Relaxed structures: C8H10N2

In C8H10N2, every N atom was replaced by P or Sb. Each began in the structure of C8H10N2, and the atoms and the lattice relaxed within its symmetry.

C8H10N2 (P21/c), relaxed in r2SCAN+rVV10 (VASP):
{"group": "P2_1/c", "cell": {"a": 6.434, "b": 6.669, "c": 8.654, "beta": 116.1}, "sites": [["C", "4e", 0.0479, 0.0659, 0.1763], ["C", "4e", 0.1993, 0.5377, 0.4614], ["C", "4e", 0.2128, 0.5737, 0.6413], ["C", "4e", 0.4499, 0.5518, 0.7718], ["H", "4e", 0.0596, 0.0348, 0.304], ["H", "4e", 0.1029, 0.2212, 0.1753], ["H", "4e", 0.1643, 0.7305, 0.6472], ["H", "4e", 0.2595, 0.1147, 0.9559], ["H", "4e", 0.3149, 0.6425, 0.4401], ["N", "4e", 0.3591, 0.0342, 0.6264]]}

C8H10P2 (P21/c), relaxed in HSE06+D3(BJ) (our DFT code):
{"group": "P2_1/c", "cell": {"a": 6.454, "b": 7.705, "c": 9.601, "beta": 113.89}, "sites": [["C", "4e", 0.0295, 0.0456, 0.1559], ["C", "4e", 0.1969, 0.5754, 0.6273], ["C", "4e", 0.2044, 0.5374, 0.4726], ["C", "4e", 0.42, 0.5644, 0.7505], ["H", "4e", 0.0198, 0.011, 0.2633], ["H", "4e", 0.096, 0.178, 0.1691], ["H", "4e", 0.1371, 0.7096, 0.6246], ["H", "4e", 0.2776, 0.0915, 0.9768], ["H", "4e", 0.317, 0.6295, 0.4518], ["P", "4e", 0.3479, 0.0473, 0.6146]]}

C8H10Sb2 (P21/c), relaxed in r2SCAN+D3(BJ) (our DFT code):
{"group": "P2_1/c", "cell": {"a": 6.91, "b": 5.908, "c": 10.222, "beta": 106.74}, "sites": [["C", "4e", 0.007, 0.6268, 0.3775], ["C", "4e", 0.1888, 0.006, 0.9622], ["C", "4e", 0.1925, 0.0237, 0.1125], ["C", "4e", 0.3784, 0.1432, 0.2009], ["H", "4e", 0.0068, 0.6313, 0.2705], ["H", "4e", 0.0176, 0.6972, 0.913], ["H", "4e", 0.187, 0.1767, 0.9199], ["H", "4e", 0.1936, 0.6505, 0.6504], ["H", "4e", 0.3284, 0.5731, 0.455], ["Sb", "4e", 0.396, 0.0211, 0.6472]]}

C8H10Sb2 (P21/c), relaxed in rVV10 (our DFT code):
{"group": "P2_1/c", "cell": {"a": 6.965, "b": 6.007, "c": 10.218, "beta": 106.86}, "sites": [["C", "4e", 0.0065, 0.6263, 0.3764], ["C", "4e", 0.1884, 0.0058, 0.9614], ["C", "4e", 0.1933, 0.0252, 0.1132], ["C", "4e", 0.3789, 0.1452, 0.2005], ["H", "4e", 0.0057, 0.6304, 0.2684], ["H", "4e", 0.0182, 0.6993, 0.9121], ["H", "4e", 0.1866, 0.1744, 0.9182], ["H", "4e", 0.1957, 0.6467, 0.6524], ["H", "4e", 0.3278, 0.573, 0.4543], ["Sb", "4e", 0.3917, 0.0184, 0.6458]]}

C8H10Sb2 (P21/c), relaxed in r2SCAN+rVV10 (VASP):
{"group": "P2_1/c", "cell": {"a": 6.885, "b": 5.917, "c": 10.154, "beta": 106.53}, "sites": [["C", "4e", 0.0076, 0.6266, 0.3765], ["C", "4e", 0.1896, 0.0068, 0.9616], ["C", "4e", 0.193, 0.0245, 0.113], ["C", "4e", 0.379, 0.1451, 0.2013], ["H", "4e", 0.0077, 0.6307, 0.2685], ["H", "4e", 0.0188, 0.6971, 0.9123], ["H", "4e", 0.1873, 0.1779, 0.919], ["H", "4e", 0.1947, 0.65, 0.6516], ["H", "4e", 0.3305, 0.5716, 0.4542], ["Sb", "4e", 0.3944, 0.019, 0.6452]]}

C8H10Sb2 (P21/c), relaxed in HSE06+D3(BJ) (our DFT code):
{"group": "P2_1/c", "cell": {"a": 6.876, "b": 5.864, "c": 10.073, "beta": 105.95}, "sites": [["C", "4e", 0.0078, 0.6312, 0.3777], ["C", "4e", 0.1901, 0.0218, 0.1133], ["C", "4e", 0.1904, 0.5014, 0.4625], ["C", "4e", 0.3764, 0.1399, 0.2016], ["H", "4e", 0.0099, 0.6382, 0.2697], ["H", "4e", 0.015, 0.6921, 0.9141], ["H", "4e", 0.1874, 0.6519, 0.653], ["H", "4e", 0.1945, 0.1688, 0.9187], ["H", "4e", 0.3293, 0.5861, 0.4567], ["Sb", "4e", 0.3948, 0.0237, 0.6509]]}
